Relaxed structures: YAu4Sn

In YAu4Sn, every Y atom was replaced by Sc, La or Lu. Each began in the structure of YAu4Sn, and the atoms and the lattice relaxed within its symmetry.

YAu4Sn (P6/mmm), relaxed in PBEsol:
{"group": "P6/mmm", "cell": {"a": 4.736, "c": 6.195}, "sites": [["Au", "4h", "1/3", "2/3", 0.2478], ["Sn", "1b", 0, 0, 0.5], ["Y", "1a", 0, 0, 0]]}

YAu4Sn (P6/mmm), relaxed in r2SCAN+SOC:
{"group": "P6/mmm", "cell": {"a": 4.743, "c": 6.336}, "sites": [["Au", "4h", "1/3", "2/3", 0.2476], ["Sn", "1b", 0, 0, 0.5], ["Y", "1a", 0, 0, 0]]}

YAu4Sn (P6/mmm), relaxed in HSEsol:
{"group": "P6/mmm", "cell": {"a": 4.729, "c": 6.2}, "sites": [["Au", "4h", "1/3", "2/3", 0.2498], ["Sn", "1b", 0, 0, 0.5], ["Y", "1a", 0, 0, 0]]}

YAu4Sn (P6/mmm), relaxed in HSE06:
{"group": "P6/mmm", "cell": {"a": 4.78, "c": 6.283}, "sites": [["Au", "4h", "1/3", "2/3", 0.2487], ["Sn", "1b", 0, 0, 0.5], ["Y", "1a", 0, 0, 0]]}

ScAu4Sn (P6/mmm), unstable to distortion according to a learned potential, relaxed in PBEsol:
{"group": "P6/mmm", "cell": {"a": 4.715, "c": 5.878}, "sites": [["Au", "4h", "1/3", "2/3", 0.2418], ["Sc", "1a", 0, 0, 0], ["Sn", "1b", 0, 0, 0.5]]}

ScAu4Sn (P6/mmm), unstable to distortion according to a learned potential, relaxed in r2SCAN+SOC:
{"group": "P6/mmm", "cell": {"a": 4.728, "c": 5.968}, "sites": [["Au", "4h", "1/3", "2/3", 0.2401], ["Sc", "1a", 0, 0, 0], ["Sn", "1b", 0, 0, 0.5]]}

ScAu4Sn (P6/mmm), unstable to distortion according to a learned potential, relaxed in HSEsol:
{"group": "P6/mmm", "cell": {"a": 4.712, "c": 5.87}, "sites": [["Au", "4h", "1/3", "2/3", 0.2424], ["Sc", "1a", 0, 0, 0], ["Sn", "1b", 0, 0, 0.5]]}

ScAu4Sn (P6/mmm), unstable to distortion according to a learned potential, relaxed in HSE06:
{"group": "P6/mmm", "cell": {"a": 4.759, "c": 5.955}, "sites": [["Au", "4h", "1/3", "2/3", 0.2415], ["Sc", "1a", 0, 0, 0], ["Sn", "1b", 0, 0, 0.5]]}

LaAu4Sn (P6/mmm), relaxed in PBEsol:
{"group": "P6/mmm", "cell": {"a": 4.733, "c": 6.66}, "sites": [["Au", "4h", "1/3", "2/3", 0.2685], ["La", "1a", 0, 0, 0], ["Sn", "1b", 0, 0, 0.5]]}

LaAu4Sn (P6/mmm), relaxed in r2SCAN+SOC:
{"group": "P6/mmm", "cell": {"a": 4.739, "c": 6.847}, "sites": [["Au", "4h", "1/3", "2/3", 0.2708], ["La", "1a", 0, 0, 0], ["Sn", "1b", 0, 0, 0.5]]}

LaAu4Sn (P6/mmm), relaxed in HSEsol:
{"group": "P6/mmm", "cell": {"a": 4.736, "c": 6.651}, "sites": [["Au", "4h", "1/3", "2/3", 0.2717], ["La", "1a", 0, 0, 0], ["Sn", "1b", 0, 0, 0.5]]}

LaAu4Sn (P6/mmm), relaxed in HSE06:
{"group": "P6/mmm", "cell": {"a": 4.795, "c": 6.723}, "sites": [["Au", "4h", "1/3", "2/3", 0.27], ["La", "1a", 0, 0, 0], ["Sn", "1b", 0, 0, 0.5]]}

LuAu4Sn (P6/mmm), unstable to distortion according to a learned potential, relaxed in PBEsol:
{"group": "P6/mmm", "cell": {"a": 4.726, "c": 6.078}, "sites": [["Au", "4h", "1/3", "2/3", 0.2429], ["Lu", "1a", 0, 0, 0], ["Sn", "1b", 0, 0, 0.5]]}

LuAu4Sn (P6/mmm), unstable to distortion according to a learned potential, relaxed in r2SCAN+SOC:
{"group": "P6/mmm", "cell": {"a": 4.735, "c": 6.189}, "sites": [["Au", "4h", "1/3", "2/3", 0.241], ["Lu", "1a", 0, 0, 0], ["Sn", "1b", 0, 0, 0.5]]}

LuAu4Sn (P6/mmm), unstable to distortion according to a learned potential, relaxed in HSEsol:
{"group": "P6/mmm", "cell": {"a": 4.716, "c": 6.11}, "sites": [["Au", "4h", "1/3", "2/3", 0.2448], ["Lu", "1a", 0, 0, 0], ["Sn", "1b", 0, 0, 0.5]]}

LuAu4Sn (P6/mmm), unstable to distortion according to a learned potential, relaxed in HSE06:
{"group": "P6/mmm", "cell": {"a": 4.764, "c": 6.211}, "sites": [["Au", "4h", "1/3", "2/3", 0.2437], ["Lu", "1a", 0, 0, 0], ["Sn", "1b", 0, 0, 0.5]]}

ScAu4Sn (P6/mmm), held on the lattice of YAu4Sn, relaxed in r2SCAN:
{"group": "P6/mmm", "cell": {"a": 4.766, "c": 6.324}, "sites": [["Au", "4h", "1/3", "2/3", 0.2326], ["Sc", "1a", 0, 0, 0], ["Sn", "1b", 0, 0, 0.5]]}

ScAu4Sn (P6/mmm), held on the lattice of YAu4Sn, relaxed in PBEsol:
{"group": "P6/mmm", "cell": {"a": 4.736, "c": 6.195}, "sites": [["Au", "4h", "1/3", "2/3", 0.2354], ["Sc", "1a", 0, 0, 0], ["Sn", "1b", 0, 0, 0.5]]}

ScAu4Sn (P6/mmm), held on the lattice of YAu4Sn, relaxed in r2SCAN+SOC:
{"group": "P6/mmm", "cell": {"a": 4.743, "c": 6.335}, "sites": [["Au", "4h", "1/3", "2/3", 0.232], ["Sc", "1a", 0, 0, 0], ["Sn", "1b", 0, 0, 0.5]]}

ScAu4Sn (P6/mmm), held on the lattice of YAu4Sn, relaxed in HSEsol:
{"group": "P6/mmm", "cell": {"a": 4.729, "c": 6.199}, "sites": [["Au", "4h", "1/3", "2/3", 0.2357], ["Sc", "1a", 0, 0, 0], ["Sn", "1b", 0, 0, 0.5]]}

ScAu4Sn (P6/mmm), held on the lattice of YAu4Sn, relaxed in HSE06:
{"group": "P6/mmm", "cell": {"a": 4.78, "c": 6.283}, "sites": [["Au", "4h", "1/3", "2/3", 0.2342], ["Sc", "1a", 0, 0, 0], ["Sn", "1b", 0, 0, 0.5]]}
